Relaxed structures: TiIr2

In TiIr2, a fraction x of the Ir atoms was replaced by Co. Every composition used one cell of 12 atoms with 8 of these sites, and the atoms and the lattice relaxed.

TiIr2 (Pnma), relaxed in PBEsol:
{"group": "Pnma", "cell": {"a": 5.397, "b": 3.862, "c": 8.243}, "sites": [["Ir", "4c", 0.1128, 0.25, 0.2488], ["Ir", "4c", 0.1341, 0.25, 0.5781], ["Ti", "4c", 0.1413, 0.25, 0.9007]]}

Ti2CoIr3 (Pmn21), relaxed in HSE06 (doubtful: it relaxed to a cell whose proportions differ from the given one's by over 8%):
{"group": "Pmn2_1", "cell": {"a": 4.065, "b": 5.166, "c": 7.893}, "sites": [["Co", "2a", 0, 0.8138, 0.2247], ["Ir", "2a", 0, 0.3068, 0.2732], ["Ir", "2a", 0, 0.4076, 0.9346], ["Ir", "2a", 0, 0.9232, 0.5667], ["Ti", "2a", 0, 0.4219, 0.6076], ["Ti", "2a", 0, 0.922, 0.8932]]}

Ti4Co5Ir3 (Pm), relaxed in HSE06 (doubtful: it relaxed to a cell whose proportions differ from the given one's by over 8%):
{"group": "Pm", "cell": {"a": 5.058, "b": 3.983, "c": 7.649, "beta": 90.5}, "sites": [["Co", "1a", 0.3404, 0, 0.9382], ["Co", "1a", 0.439, 0, 0.2669], ["Co", "1a", 0.8351, 0, 0.5599], ["Co", "1a", 0.9393, 0, 0.2343], ["Co", "1b", 0.5556, 0.5, 0.7197], ["Ir", "1b", 0.0527, 0.5, 0.774], ["Ir", "1b", 0.1715, 0.5, 0.4349], ["Ir", "1b", 0.665, 0.5, 0.067], ["Ti", "1a", 0.3333, 0, 0.6144], ["Ti", "1a", 0.8162, 0, 0.8894], ["Ti", "1b", 0.1756, 0.5, 0.1041], ["Ti", "1b", 0.6763, 0.5, 0.3972]]}

Ti2Co3Ir (Pmn21), relaxed in HSE06 (doubtful: it relaxed to a cell whose proportions differ from the given one's by over 8%):
{"group": "Pmn2_1", "cell": {"a": 3.972, "b": 5.003, "c": 7.444}, "sites": [["Co", "2a", 0, 0.2996, 0.2772], ["Co", "2a", 0, 0.4248, 0.9364], ["Co", "2a", 0, 0.9206, 0.5639], ["Ir", "2a", 0, 0.7957, 0.2288], ["Ti", "2a", 0, 0.4455, 0.5996], ["Ti", "2a", 0, 0.9348, 0.8941]]}

TiCo2 (Pnma), spin-polarized, relaxed in PBEsol:
{"group": "Pnma", "cell": {"a": 4.906, "b": 3.867, "c": 7.309}, "sites": [["Co", "4c", 0.0492, 0.25, 0.2341], ["Co", "4c", 0.1676, 0.25, 0.5636], ["Ti", "4c", 0.1802, 0.25, 0.8953]]}
